Relaxed structures from a DFT study of As on O's site in Ga2O3 (R-3c)

They can include metastable forms and reference structures, such as a clean host or a free molecule. Learned potentials proposed many of the starting structures, and made any amorphous part.

A periodic cell (AsGa32O47, charge -1), relaxed in r2SCAN:
80
Lattice="-4.9855 -8.6352 0 -9.971 0 0 -4.9855 -2.8784 -8.9624" pbc="T T T"
Ga -14.943 -8.634 -8.682
Ga -9.985 -8.591 -8.695
Ga -7.487 -4.309 -8.704
Ga -12.47 -4.304 -8.649
O -9.016 -10.001 -7.983
O -13.966 -10.069 -7.854
O -11.721 -8.744 -7.874
O -9.22 -7.03 -7.857
O -6.514 -5.748 -7.884
O -14.244 -4.518 -7.944
O -9.204 -4.44 -7.862
O -11.619 -2.73 -7.95
O -6.747 -2.735 -7.876
O -16.677 -8.686 -7.848
O -14.207 -7.087 -7.846
O -11.497 -5.741 -7.813
Ga -5.031 -2.839 -7.153
Ga -12.476 -7.211 -7.015
Ga -7.486 -7.103 -7.014
Ga -9.949 -2.892 -7.018
Ga -17.267 -9.815 -6.465
Ga -12.487 -10.065 -6.426
Ga -9.95 -5.791 -6.445
Ga -14.959 -5.735 -6.434
O -15.569 -10.16 -5.629
O -10.823 -10.127 -5.603
O -13.222 -8.525 -5.593
O -8.248 -8.374 -5.613
O -15.931 -7.192 -5.604
O -10.946 -7.203 -5.6
O -13.233 -6.025 -5.594
O -8.234 -5.872 -5.611
O -5.839 -4.27 -5.608
O -10.583 -4.238 -5.574
As -13.345 -2.876 -5.599
O -8.443 -2.878 -5.601
Ga -9.972 -8.66 -4.775
Ga -14.936 -8.603 -4.758
Ga -12.281 -4.583 -4.751
Ga -7.501 -4.327 -4.782
Ga -12.472 -7.29 -4.187
Ga -7.491 -7.183 -4.189
Ga -9.95 -2.866 -4.181
Ga -5.028 -2.919 -4.046
O -6.512 -8.651 -3.392
O -9.22 -7.305 -3.359
O -11.696 -5.703 -3.358
O -8.98 -4.325 -3.353
O -11.5 -8.647 -3.323
O -14.204 -7.361 -3.346
O -6.738 -5.645 -3.333
O -11.618 -3.024 -3.252
O -6.745 -3.019 -3.33
O -9.206 -1.314 -3.341
O -4.277 -1.237 -3.258
O -4.032 -4.394 -3.224
Ga -2.502 -1.454 -2.558
Ga -9.958 -5.761 -2.527
Ga -5.003 -5.803 -2.515
Ga -7.487 -1.449 -2.501
Ga -14.971 -8.656 -1.95
Ga -9.977 -8.628 -1.918
Ga -12.49 -4.308 -1.935
Ga -7.481 -4.332 -1.945
O -5.768 -7.077 -1.161
O -13.235 -8.784 -1.125
O -8.234 -8.746 -1.109
O -10.737 -7.055 -1.124
O -13.426 -5.759 -1.122
O -8.467 -5.759 -1.122
O -10.733 -4.466 -1.122
O -5.766 -4.441 -1.086
O -8.234 -2.774 -1.135
O -3.267 -2.736 -1.119
O -10.969 -1.432 -1.127
O -5.984 -1.45 -1.113
Ga -12.49 -7.208 -0.313
Ga -7.481 -7.186 -0.301
Ga -9.974 -2.891 -0.323
Ga -5 -2.86 -0.293

A periodic cell (AsGa32O47, charge +1), relaxed in r2SCAN:
80
Lattice="-4.9855 -8.6352 0 -9.971 0 0 -4.9855 -2.8784 -8.9624" pbc="T T T"
Ga -10.061 -8.567 -8.723
Ga -12.517 -4.436 -8.746
Ga -7.519 -4.317 -8.718
Ga -14.979 -8.657 -8.636
O -9.135 -10.011 -8.081
O -11.758 -8.77 -7.853
O -9.245 -7.029 -7.866
O -6.525 -5.725 -7.866
O -14.27 -4.539 -7.944
O -9.233 -4.441 -7.864
O -6.797 -2.744 -7.891
O -14.013 -10.109 -7.839
O -16.734 -8.735 -7.794
O -14.227 -7.104 -7.82
O -11.506 -5.787 -7.835
O -11.814 -2.982 -7.672
Ga -5.075 -2.824 -7.216
Ga -12.486 -7.216 -6.998
Ga -7.524 -7.061 -7.049
Ga -9.919 -2.925 -6.948
Ga -12.465 -10.072 -6.429
Ga -14.941 -5.759 -6.43
Ga -9.965 -5.786 -6.43
As -12.996 -2.943 -6.158
Ga -17.109 -9.543 -6.126
O -10.709 -10.229 -5.611
O -15.463 -10.137 -5.564
O -13.157 -8.526 -5.564
O -8.298 -8.281 -5.561
O -15.926 -7.211 -5.599
O -10.934 -7.209 -5.583
O -13.214 -5.977 -5.573
O -8.216 -5.842 -5.619
O -5.723 -4.186 -5.594
O -8.403 -2.876 -5.583
O -10.563 -4.24 -5.519
Ga -9.99 -8.663 -4.759
Ga -7.473 -4.324 -4.791
Ga -14.851 -8.556 -4.692
Ga -12.314 -4.496 -4.663
Ga -12.427 -7.249 -4.176
Ga -7.498 -7.148 -4.145
Ga -9.907 -2.872 -4.127
Ga -5.11 -2.925 -4.143
O -4.182 -1.39 -3.497
O -6.517 -8.65 -3.421
O -6.713 -5.604 -3.368
O -3.999 -4.3 -3.398
O -11.45 -8.663 -3.333
O -14.163 -7.33 -3.325
O -9.236 -7.329 -3.296
O -11.696 -5.685 -3.312
O -8.977 -4.339 -3.324
O -11.644 -3.03 -3.309
O -6.773 -3.009 -3.34
O -9.201 -1.292 -3.304
Ga -4.975 -5.748 -2.552
Ga -2.496 -1.447 -2.564
Ga -9.968 -5.756 -2.487
Ga -7.486 -1.437 -2.519
Ga -14.973 -8.638 -1.908
Ga -10.016 -8.596 -1.9
Ga -12.475 -4.284 -1.916
Ga -7.503 -4.344 -1.948
O -8.273 -8.779 -1.163
O -5.824 -7.061 -1.211
O -13.472 -5.702 -1.17
O -13.219 -8.784 -1.098
O -8.5 -5.771 -1.107
O -10.755 -4.479 -1.09
O -5.766 -4.428 -1.137
O -8.262 -2.787 -1.14
O -3.281 -2.734 -1.138
O -10.989 -1.439 -1.137
O -5.977 -1.446 -1.128
O -10.813 -7.099 -1.008
Ga -12.594 -7.154 -0.266
Ga -7.518 -7.208 -0.32
Ga -10.012 -2.905 -0.313
Ga -5.003 -2.864 -0.292

A periodic cell (AsGa32O47, atomic moments summing to 0.7 μB), relaxed in r2SCAN:
80
Lattice="-4.9855 -8.6352 0 -9.971 0 0 -4.9855 -2.8784 -8.9624" pbc="T T T"
Ga -14.936 -8.619 -8.689
Ga -9.991 -8.602 -8.692
Ga -12.465 -4.303 -8.658
Ga -7.498 -4.311 -8.705
O -9.02 -10.022 -7.951
O -13.976 -10.063 -7.861
O -16.68 -8.666 -7.877
O -11.723 -8.747 -7.863
O -9.218 -7.036 -7.862
O -6.495 -5.721 -7.866
O -9.209 -4.444 -7.864
O -11.632 -2.732 -7.928
O -6.781 -2.731 -7.883
O -14.206 -7.056 -7.845
O -11.494 -5.737 -7.818
O -14.216 -4.439 -7.848
Ga -5.091 -2.797 -7.121
Ga -12.471 -7.201 -7.018
Ga -7.483 -7.089 -7.022
Ga -9.943 -2.896 -7.021
Ga -17.229 -9.788 -6.496
Ga -9.953 -5.794 -6.453
Ga -12.509 -10.056 -6.431
Ga -14.954 -5.731 -6.413
O -15.564 -10.153 -5.632
O -10.812 -10.172 -5.614
O -13.221 -8.515 -5.591
O -8.239 -8.396 -5.622
O -15.93 -7.187 -5.604
O -10.945 -7.209 -5.599
O -13.223 -6.001 -5.584
O -8.236 -5.883 -5.614
O -10.582 -4.245 -5.568
O -5.831 -4.228 -5.595
As -13.258 -2.881 -5.608
O -8.447 -2.879 -5.602
Ga -9.968 -8.666 -4.797
Ga -7.527 -4.339 -4.779
Ga -14.936 -8.599 -4.748
Ga -12.249 -4.603 -4.705
Ga -12.469 -7.303 -4.181
Ga -7.485 -7.194 -4.187
Ga -9.943 -2.861 -4.175
Ga -5.095 -2.965 -4.089
O -6.508 -8.655 -3.387
O -9.219 -7.338 -3.362
O -4.244 -1.323 -3.363
O -11.479 -8.673 -3.342
O -14.201 -7.353 -3.342
O -11.699 -5.724 -3.325
O -6.742 -5.641 -3.344
O -4.035 -4.37 -3.258
O -8.991 -4.331 -3.347
O -11.629 -3.026 -3.27
O -6.781 -3.023 -3.325
O -9.208 -1.308 -3.337
Ga -9.952 -5.777 -2.522
Ga -5.009 -5.79 -2.518
Ga -2.493 -1.456 -2.544
Ga -7.495 -1.446 -2.498
Ga -14.971 -8.649 -1.944
Ga -9.98 -8.637 -1.946
Ga -12.487 -4.311 -1.914
Ga -7.492 -4.323 -1.936
O -5.771 -7.075 -1.153
O -13.23 -8.781 -1.123
O -8.242 -8.763 -1.143
O -10.734 -7.065 -1.124
O -13.444 -5.759 -1.122
O -8.469 -5.759 -1.123
O -10.731 -4.458 -1.121
O -5.768 -4.442 -1.096
O -8.242 -2.757 -1.102
O -3.262 -2.739 -1.119
O -5.972 -1.451 -1.133
O -10.959 -1.428 -1.109
Ga -12.486 -7.206 -0.324
Ga -7.491 -7.192 -0.311
Ga -9.98 -2.881 -0.302
Ga -5.001 -2.866 -0.299

A periodic cell (AsGa32O47, charge +2, atomic moments summing to 0.8 μB), relaxed in r2SCAN:
80
Lattice="-4.9855 -8.6352 0 -9.971 0 0 -4.9855 -2.8784 -8.9624" pbc="T T T"
Ga -12.5 -4.441 -8.765
Ga -10.036 -8.614 -8.695
Ga -7.539 -4.33 -8.734
Ga -14.977 -8.638 -8.646
O -9.115 -10.11 -7.999
O -9.255 -7.048 -7.869
O -6.507 -5.706 -7.859
O -14.235 -4.481 -7.891
O -9.245 -4.453 -7.862
O -6.845 -2.757 -7.89
O -14.011 -10.081 -7.845
O -11.739 -8.78 -7.839
O -16.738 -8.716 -7.817
O -14.22 -7.077 -7.824
O -11.51 -5.782 -7.833
O -11.777 -2.955 -7.719
Ga -5.159 -2.885 -7.193
Ga -7.539 -7.041 -7.065
Ga -12.474 -7.215 -7
Ga -9.88 -2.906 -6.973
Ga -12.47 -10.058 -6.426
Ga -14.939 -5.779 -6.427
Ga -9.982 -5.772 -6.429
As -12.904 -2.857 -6.234
Ga -17.059 -9.459 -6.111
O -10.677 -10.255 -5.63
O -15.441 -10.133 -5.572
O -13.154 -8.513 -5.562
O -8.318 -8.266 -5.575
O -15.94 -7.232 -5.608
O -10.944 -7.194 -5.577
O -13.226 -5.96 -5.562
O -8.224 -5.818 -5.63
O -5.685 -4.165 -5.617
O -8.405 -2.876 -5.589
O -10.647 -4.204 -5.544
Ga -9.991 -8.658 -4.77
Ga -7.467 -4.313 -4.79
Ga -14.84 -8.555 -4.673
Ga -12.361 -4.522 -4.625
Ga -12.422 -7.255 -4.157
Ga -7.515 -7.143 -4.143
Ga -9.917 -2.87 -4.131
Ga -5.104 -2.915 -4.112
O -4.179 -1.381 -3.495
O -6.517 -8.645 -3.424
O -6.711 -5.605 -3.383
O -4 -4.308 -3.395
O -11.685 -3.027 -3.364
O -11.449 -8.683 -3.348
O -14.162 -7.324 -3.311
O -9.243 -7.33 -3.303
O -11.712 -5.697 -3.279
O -8.992 -4.342 -3.342
O -6.78 -3.015 -3.347
O -9.208 -1.295 -3.301
Ga -2.495 -1.443 -2.567
Ga -9.969 -5.761 -2.488
Ga -4.991 -5.757 -2.531
Ga -7.49 -1.441 -2.523
Ga -14.967 -8.642 -1.901
Ga -10.009 -8.611 -1.913
Ga -12.481 -4.315 -1.892
Ga -7.507 -4.344 -1.948
O -8.268 -8.785 -1.168
O -5.809 -7.072 -1.171
O -13.211 -8.789 -1.097
O -8.496 -5.764 -1.108
O -13.485 -5.733 -1.121
O -10.755 -4.467 -1.096
O -5.77 -4.449 -1.143
O -8.273 -2.786 -1.138
O -3.282 -2.751 -1.142
O -5.971 -1.463 -1.139
O -10.983 -1.444 -1.135
O -10.796 -7.104 -1.017
Ga -12.56 -7.179 -0.26
Ga -7.528 -7.206 -0.322
Ga -10.008 -2.899 -0.311
Ga -5.012 -2.895 -0.301

A periodic cell (AsGa32O47, charge +5), relaxed in r2SCAN:
80
Lattice="-4.9855 -8.6352 0 -9.971 0 0 -4.9855 -2.8784 -8.9624" pbc="T T T"
Ga -14.922 -8.61 -8.703
Ga -10.008 -8.625 -8.708
Ga -12.456 -4.339 -8.676
Ga -7.532 -4.324 -8.461
O -16.729 -8.621 -8.038
O -9.044 -10.137 -7.95
O -11.686 -2.732 -7.909
O -14.016 -10.049 -7.819
O -11.706 -8.791 -7.848
O -9.231 -7.095 -7.839
O -14.213 -7.047 -7.843
O -11.488 -5.762 -7.846
O -6.452 -5.707 -7.808
O -9.268 -4.471 -7.793
O -14.136 -4.394 -7.751
O -6.801 -2.726 -7.816
Ga -12.467 -7.211 -7.055
Ga -7.481 -7.11 -7.074
Ga -5.091 -2.888 -7.127
Ga -17.432 -9.927 -6.956
Ga -9.974 -2.876 -7.043
Ga -12.467 -10.082 -6.427
Ga -14.942 -5.768 -6.413
Ga -10.01 -5.754 -6.436
O -15.808 -10.088 -5.656
O -8.27 -8.63 -5.652
O -10.623 -10.278 -5.598
O -13.176 -8.526 -5.606
O -15.979 -7.221 -5.603
O -10.984 -7.17 -5.601
O -13.238 -5.947 -5.583
O -8.253 -5.919 -5.633
O -5.687 -4.16 -5.601
O -10.786 -4.142 -5.562
O -8.49 -2.888 -5.605
Ga -14.89 -8.597 -4.836
Ga -10.051 -8.6 -4.841
Ga -7.486 -4.358 -4.804
Ga -12.389 -4.565 -4.682
As -12.521 -1.645 -4.619
Ga -12.472 -7.282 -4.177
Ga -7.509 -7.156 -4.229
Ga -9.849 -2.925 -4.16
Ga -5.138 -2.959 -4.121
O -6.797 -8.921 -3.572
O -11.437 -8.708 -3.384
O -14.259 -7.386 -3.376
O -9.216 -7.409 -3.399
O -6.724 -5.643 -3.405
O -8.979 -4.38 -3.383
O -3.94 -4.292 -3.438
O -6.805 -3.042 -3.363
O -11.678 -2.843 -3.407
O -4.051 -1.492 -3.433
O -9.259 -1.291 -3.382
O -11.727 -5.686 -3.3
Ga -9.943 -5.791 -2.555
Ga -5.018 -5.781 -2.58
Ga -7.493 -1.472 -2.536
Ga -2.48 -1.452 -2.091
Ga -14.887 -8.656 -1.904
Ga -9.995 -8.621 -1.929
Ga -7.498 -4.334 -1.927
Ga -12.483 -4.378 -1.85
O -13.171 -8.808 -1.167
O -5.804 -7.132 -1.205
O -10.706 -7.047 -1.167
O -13.52 -5.8 -1.189
O -5.736 -4.472 -1.168
O -10.719 -4.404 -1.191
O -5.929 -1.47 -1.172
O -8.473 -5.774 -1.135
O -8.241 -2.746 -1.116
O -8.308 -8.781 -1.033
O -3.227 -2.819 -1.017
O -10.902 -1.382 -1.022
Ga -12.455 -7.206 -0.564
Ga -7.496 -7.186 -0.295
Ga -9.955 -2.893 -0.28
Ga -5.026 -2.909 -0.283

A periodic cell (AsGa32O47, charge +4, atomic moments summing to 0.8 μB), relaxed in r2SCAN:
80
Lattice="-4.9855 -8.6352 0 -9.971 0 0 -4.9855 -2.8784 -8.9624" pbc="T T T"
Ga -14.94 -8.588 -8.71
Ga -10.008 -8.601 -8.687
Ga -12.476 -4.298 -8.645
Ga -7.531 -4.31 -8.558
O -16.721 -8.58 -8.009
O -9.005 -10.073 -7.87
O -14.223 -7.029 -7.878
O -9.245 -7.035 -7.87
O -11.72 -2.681 -7.855
O -14.017 -10.037 -7.843
O -11.714 -8.772 -7.825
O -11.509 -5.733 -7.831
O -6.482 -5.694 -7.827
O -9.262 -4.441 -7.822
O -6.809 -2.714 -7.83
O -14.156 -4.373 -7.73
Ga -12.489 -7.209 -7.054
Ga -9.976 -2.859 -7.052
Ga -5.092 -2.848 -7.143
Ga -7.516 -7.072 -7.038
Ga -17.372 -9.786 -6.794
Ga -12.475 -10.075 -6.416
Ga -14.984 -5.774 -6.44
Ga -10.013 -5.756 -6.449
O -8.262 -8.462 -5.678
O -10.623 -10.29 -5.596
O -15.741 -10.162 -5.639
O -13.218 -8.556 -5.576
O -15.966 -7.206 -5.612
O -10.99 -7.19 -5.597
O -13.288 -6.035 -5.627
O -8.276 -5.897 -5.616
O -5.715 -4.173 -5.599
O -8.467 -2.902 -5.619
O -10.757 -4.184 -5.549
Ga -9.982 -8.61 -4.859
Ga -14.961 -8.605 -4.757
Ga -12.424 -4.703 -4.779
Ga -7.509 -4.381 -4.798
As -12.659 -2.306 -4.764
Ga -12.459 -7.351 -4.166
Ga -7.48 -7.205 -4.191
Ga -9.814 -2.891 -4.189
Ga -5.199 -3.036 -4.114
O -3.933 -1.593 -3.619
O -11.393 -8.745 -3.375
O -9.226 -7.423 -3.369
O -6.735 -5.627 -3.386
O -8.99 -4.361 -3.374
O -3.987 -4.343 -3.38
O -11.625 -2.775 -3.375
O -9.218 -1.302 -3.359
O -6.536 -8.645 -3.349
O -14.198 -7.35 -3.347
O -11.743 -5.693 -3.329
O -6.833 -3.026 -3.336
Ga -9.969 -5.773 -2.573
Ga -5.029 -5.785 -2.537
Ga -7.506 -1.45 -2.492
Ga -2.435 -1.306 -2.243
Ga -14.947 -8.609 -1.947
Ga -10.04 -8.55 -1.879
Ga -12.516 -4.338 -1.867
Ga -7.51 -4.322 -1.917
O -10.744 -4.379 -1.22
O -5.938 -1.429 -1.154
O -13.213 -8.777 -1.137
O -8.319 -8.743 -1.081
O -5.773 -7.066 -1.115
O -10.765 -7.002 -1.145
O -13.512 -5.761 -1.143
O -8.495 -5.762 -1.139
O -5.76 -4.434 -1.144
O -8.245 -2.728 -1.093
O -3.239 -2.727 -1.109
O -10.928 -1.358 -1.014
Ga -12.504 -7.188 -0.449
Ga -7.504 -7.161 -0.285
Ga -9.98 -2.87 -0.308
Ga -5.015 -2.873 -0.299

A periodic cell (AsGa32O47, charge +7), relaxed in r2SCAN:
80
Lattice="-4.9855 -8.6352 0 -9.971 0 0 -4.9855 -2.8784 -8.9624" pbc="T T T"
Ga -7.518 -4.279 -8.65
Ga -14.922 -8.609 -8.646
Ga -9.985 -8.622 -8.645
O -16.699 -8.723 -7.905
O -8.897 -10.11 -7.762
O -13.957 -10.006 -7.799
O -11.671 -8.836 -7.82
O -14.199 -6.958 -7.783
O -9.242 -7.023 -7.842
O -11.727 -5.703 -7.829
O -6.446 -5.682 -7.846
O -9.306 -4.472 -7.764
O -6.806 -2.738 -7.818
O -13.893 -4.226 -7.677
O -11.739 -3.042 -7.637
Ga -12.495 -7.392 -7.053
Ga -5.134 -2.764 -7.067
Ga -7.466 -7.123 -7.041
Ga -9.846 -2.806 -7.02
As -12.35 -4.489 -6.774
Ga -17.365 -9.807 -6.514
Ga -12.47 -10.08 -6.378
Ga -9.842 -5.873 -6.377
Ga -15.092 -5.763 -6.387
O -15.776 -10.264 -5.625
O -10.672 -10.229 -5.588
O -13.226 -8.46 -5.581
O -8.252 -8.434 -5.625
O -15.968 -7.209 -5.62
O -11.034 -7.156 -5.632
O -8.171 -5.865 -5.602
O -13.256 -5.461 -5.606
O -11.039 -4.351 -5.589
O -5.642 -4.096 -5.613
O -8.528 -2.877 -5.564
Ga -14.994 -8.605 -4.783
Ga -9.944 -8.622 -4.791
Ga -7.488 -4.311 -4.765
Ga -12.439 -7.312 -4.1
Ga -7.483 -7.173 -4.144
Ga -12.407 -4.456 -4.148
Ga -5.095 -2.858 -4.055
Ga -9.948 -2.807 -4.091
O -11.409 -8.693 -3.405
O -6.495 -8.618 -3.365
O -9.228 -7.336 -3.363
O -14.209 -7.228 -3.44
O -6.739 -5.584 -3.359
O -9.071 -4.336 -3.412
O -6.808 -3.036 -3.383
O -4.162 -1.351 -3.45
O -9.245 -1.218 -3.408
O -11.664 -2.992 -3.279
O -11.737 -5.811 -3.151
O -4.047 -4.223 -3.242
Ga -7.509 -1.429 -2.793
Ga -9.932 -5.783 -2.498
Ga -5.035 -5.743 -2.514
Ga -2.494 -1.39 -2.516
Ga -15.017 -8.581 -1.972
Ga -9.945 -8.617 -1.955
Ga -7.498 -4.326 -1.939
Ga -12.489 -4.268 -1.617
O -13.214 -8.616 -1.265
O -8.351 -2.722 -1.229
O -5.94 -1.474 -1.209
O -8.241 -8.766 -1.109
O -5.734 -7.037 -1.096
O -13.534 -5.694 -1.063
O -8.481 -5.73 -1.092
O -10.732 -4.493 -1.078
O -5.802 -4.392 -1.051
O -3.23 -2.671 -1.053
O -10.907 -1.391 -1.06
O -10.713 -7.14 -1.009
Ga -12.484 -7.079 -0.428
Ga -10.037 -2.917 -0.366
Ga -7.485 -7.187 -0.323
Ga -4.959 -2.857 -0.331
Ga -7.539 -1.355 -0.263

A periodic cell (AsGa32O47, charge +6, atomic moments summing to 0.7 μB), relaxed in r2SCAN:
80
Lattice="-4.9855 -8.6352 0 -9.971 0 0 -4.9855 -2.8784 -8.9624" pbc="T T T"
Ga -7.499 -4.28 -8.659
Ga -14.927 -8.602 -8.65
Ga -9.996 -8.617 -8.636
O -16.706 -8.713 -7.906
O -8.912 -10.104 -7.77
O -13.959 -10.002 -7.814
O -11.693 -8.783 -7.81
O -14.202 -6.968 -7.802
O -9.263 -7.011 -7.837
O -6.449 -5.686 -7.835
O -9.276 -4.466 -7.797
O -6.806 -2.719 -7.83
O -11.763 -5.558 -7.718
O -13.967 -4.244 -7.725
O -11.703 -2.969 -7.723
Ga -5.135 -2.78 -7.074
Ga -12.491 -7.3 -7.016
Ga -7.481 -7.119 -7.034
Ga -9.844 -2.814 -7.047
As -12.45 -4.289 -6.645
Ga -17.368 -9.826 -6.524
Ga -12.471 -10.048 -6.39
Ga -15.064 -5.779 -6.382
Ga -9.882 -5.83 -6.379
O -15.771 -10.261 -5.635
O -10.673 -10.233 -5.597
O -13.235 -8.457 -5.58
O -8.249 -8.447 -5.627
O -15.968 -7.215 -5.612
O -11.011 -7.17 -5.616
O -8.186 -5.869 -5.605
O -13.245 -5.64 -5.594
O -10.93 -4.349 -5.563
O -5.64 -4.109 -5.612
O -8.513 -2.872 -5.589
Ga -14.996 -8.621 -4.776
Ga -9.947 -8.624 -4.797
Ga -7.487 -4.311 -4.779
Ga -7.482 -7.178 -4.151
Ga -12.433 -4.452 -4.192
Ga -12.448 -7.301 -4.112
Ga -5.096 -2.861 -4.068
Ga -9.963 -2.84 -4.132
O -4.165 -1.355 -3.452
O -11.422 -8.692 -3.402
O -6.499 -8.624 -3.362
O -14.209 -7.262 -3.399
O -9.227 -7.341 -3.364
O -6.732 -5.591 -3.361
O -9.055 -4.338 -3.407
O -6.808 -3.032 -3.391
O -9.256 -1.25 -3.411
O -4.06 -4.239 -3.252
O -11.673 -3.006 -3.285
O -11.745 -5.788 -3.159
Ga -7.521 -1.431 -2.763
Ga -9.935 -5.784 -2.505
Ga -5.032 -5.757 -2.505
Ga -2.492 -1.403 -2.522
Ga -15.001 -8.596 -1.964
Ga -9.95 -8.621 -1.96
Ga -7.498 -4.327 -1.949
Ga -12.471 -4.292 -1.642
O -13.2 -8.671 -1.24
O -8.328 -2.731 -1.222
O -5.924 -1.49 -1.219
O -8.24 -8.769 -1.118
O -5.736 -7.042 -1.086
O -13.528 -5.708 -1.058
O -8.478 -5.736 -1.105
O -10.717 -4.483 -1.081
O -3.214 -2.692 -1.065
O -10.91 -1.4 -1.064
O -10.717 -7.129 -1.032
O -5.804 -4.387 -1.046
Ga -12.485 -7.115 -0.412
Ga -7.493 -7.182 -0.32
Ga -10.015 -2.908 -0.345
Ga -4.936 -2.858 -0.333
Ga -7.49 -1.408 -0.196

A periodic cell (AsGa32O47, charge +5), relaxed in r2SCAN:
80
Lattice="-4.9855 -8.6352 0 -9.971 0 0 -4.9855 -2.8784 -8.9624" pbc="T T T"
Ga -14.923 -8.617 -8.688
Ga -9.933 -8.55 -8.654
Ga -7.542 -4.29 -8.668
Ga -5.008 -2.824 -8.67
Ga -12.45 -4.327 -8.611
O -13.969 -10.064 -7.872
O -8.993 -10.05 -7.857
O -16.691 -8.68 -7.93
O -11.677 -8.737 -7.924
O -14.182 -6.994 -7.884
O -6.474 -5.705 -7.931
O -11.713 -2.718 -7.86
O -6.73 -2.734 -7.909
O -9.204 -7.029 -7.804
O -11.484 -5.73 -7.791
O -9.213 -4.43 -7.797
O -14.154 -4.183 -7.623
Ga -12.439 -7.212 -7.03
Ga -7.456 -7.111 -7.035
Ga -9.966 -2.857 -7.02
Ga -17.34 -9.903 -6.609
Ga -12.454 -10.108 -6.512
Ga -14.934 -5.792 -6.495
Ga -9.959 -5.756 -6.297
As -4.613 -2.953 -5.812
O -15.733 -10.21 -5.661
O -10.707 -10.246 -5.65
O -13.175 -8.515 -5.672
O -15.94 -7.185 -5.67
O -8.239 -8.545 -5.636
O -10.939 -7.232 -5.584
O -8.191 -5.866 -5.586
O -13.221 -5.848 -5.611
O -10.761 -4.175 -5.577
O -5.752 -4.24 -5.612
O -8.439 -2.875 -5.62
Ga -14.933 -8.632 -4.954
Ga -9.939 -8.661 -4.747
Ga -7.48 -4.277 -4.717
Ga -12.376 -4.458 -4.631
Ga -12.426 -7.26 -4.218
Ga -7.466 -7.168 -4.215
Ga -9.972 -2.884 -4.217
O -6.493 -8.642 -3.454
O -14.187 -7.325 -3.456
O -9.195 -7.351 -3.378
O -8.99 -4.3 -3.355
O -3.987 -4.321 -3.373
O -11.718 -2.994 -3.373
O -9.202 -1.309 -3.442
O -4.205 -1.348 -3.399
O -11.482 -8.675 -3.34
O -11.713 -5.687 -3.322
O -6.699 -5.635 -3.328
O -6.755 -3.003 -3.312
Ga -4.997 -2.884 -2.694
Ga -9.944 -5.773 -2.571
Ga -4.956 -5.808 -2.589
Ga -2.476 -1.387 -2.599
Ga -7.534 -1.432 -2.544
Ga -14.955 -8.632 -2.266
Ga -9.952 -8.59 -1.949
Ga -12.444 -4.344 -1.906
Ga -7.52 -4.305 -1.923
O -8.204 -8.793 -1.161
O -10.723 -4.472 -1.167
O -5.689 -4.309 -1.223
O -3.353 -2.759 -1.214
O -5.888 -1.508 -1.206
O -5.698 -7.188 -1.078
O -10.7 -7.062 -1.134
O -13.491 -5.753 -1.135
O -8.467 -5.739 -1.136
O -8.24 -2.682 -1.06
O -13.337 -8.725 -1.049
O -10.818 -1.332 -1.04
Ga -12.415 -7.148 -0.383
Ga -10.003 -2.955 -0.382
Ga -7.524 -7.174 -0.341
Ga -4.993 -2.846 -0.058

A periodic cell (AsGa32O47, charge +4, atomic moments summing to 0.7 μB), relaxed in r2SCAN:
80
Lattice="-4.9855 -8.6352 0 -9.971 0 0 -4.9855 -2.8784 -8.9624" pbc="T T T"
Ga -14.904 -8.625 -8.669
Ga -9.92 -8.553 -8.667
Ga -12.392 -4.37 -8.662
Ga -7.513 -4.31 -8.649
Ga -4.951 -2.861 -8.528
O -8.923 -10.01 -7.908
O -11.652 -8.752 -7.893
O -16.661 -8.698 -7.901
O -14.157 -7.055 -7.852
O -6.477 -5.733 -7.904
O -14.138 -4.463 -7.89
O -6.717 -2.747 -7.88
O -13.951 -10.077 -7.848
O -9.183 -7.047 -7.787
O -11.447 -5.759 -7.787
O -9.194 -4.442 -7.78
O -11.711 -2.752 -7.841
Ga -12.423 -7.221 -7.011
Ga -7.438 -7.134 -7.017
Ga -9.954 -2.868 -7.006
Ga -17.336 -9.927 -6.588
Ga -12.438 -10.102 -6.478
Ga -14.913 -5.795 -6.491
Ga -9.949 -5.754 -6.283
As -4.662 -2.889 -5.842
O -15.72 -10.215 -5.644
O -8.228 -8.558 -5.614
O -13.164 -8.512 -5.64
O -15.923 -7.191 -5.646
O -10.925 -7.224 -5.561
O -8.181 -5.88 -5.568
O -13.202 -5.848 -5.601
O -5.719 -4.281 -5.567
O -10.753 -4.171 -5.565
O -8.424 -2.883 -5.602
O -10.764 -10.19 -5.507
Ga -14.92 -8.638 -4.92
Ga -9.929 -8.645 -4.709
Ga -7.447 -4.288 -4.721
Ga -12.415 -4.401 -4.642
Ga -12.412 -7.232 -4.196
Ga -7.447 -7.172 -4.196
Ga -9.958 -2.896 -4.199
O -6.469 -8.631 -3.424
O -14.169 -7.329 -3.428
O -9.178 -7.338 -3.356
O -8.964 -4.315 -3.36
O -11.702 -2.983 -3.353
O -9.197 -1.309 -3.428
O -11.475 -8.645 -3.291
O -11.689 -5.655 -3.326
O -6.677 -5.647 -3.301
O -3.958 -4.333 -3.323
O -6.718 -3.012 -3.315
O -4.177 -1.305 -3.327
Ga -4.962 -2.877 -2.726
Ga -9.932 -5.76 -2.55
Ga -4.929 -5.811 -2.567
Ga -7.516 -1.441 -2.559
Ga -2.432 -1.379 -2.545
Ga -14.933 -8.632 -2.206
Ga -9.929 -8.589 -1.92
Ga -12.402 -4.337 -1.894
Ga -7.491 -4.331 -1.928
O -5.668 -4.335 -1.198
O -3.329 -2.763 -1.19
O -5.863 -1.518 -1.182
O -8.193 -8.786 -1.119
O -10.684 -7.057 -1.11
O -8.44 -5.756 -1.12
O -13.45 -5.747 -1.138
O -10.679 -4.448 -1.141
O -8.191 -2.725 -1.127
O -10.84 -1.346 -1.054
O -13.308 -8.739 -1.049
O -5.666 -7.196 -1.034
Ga -12.407 -7.153 -0.371
Ga -7.493 -7.181 -0.311
Ga -9.926 -2.918 -0.328
Ga -4.954 -2.869 -0.055
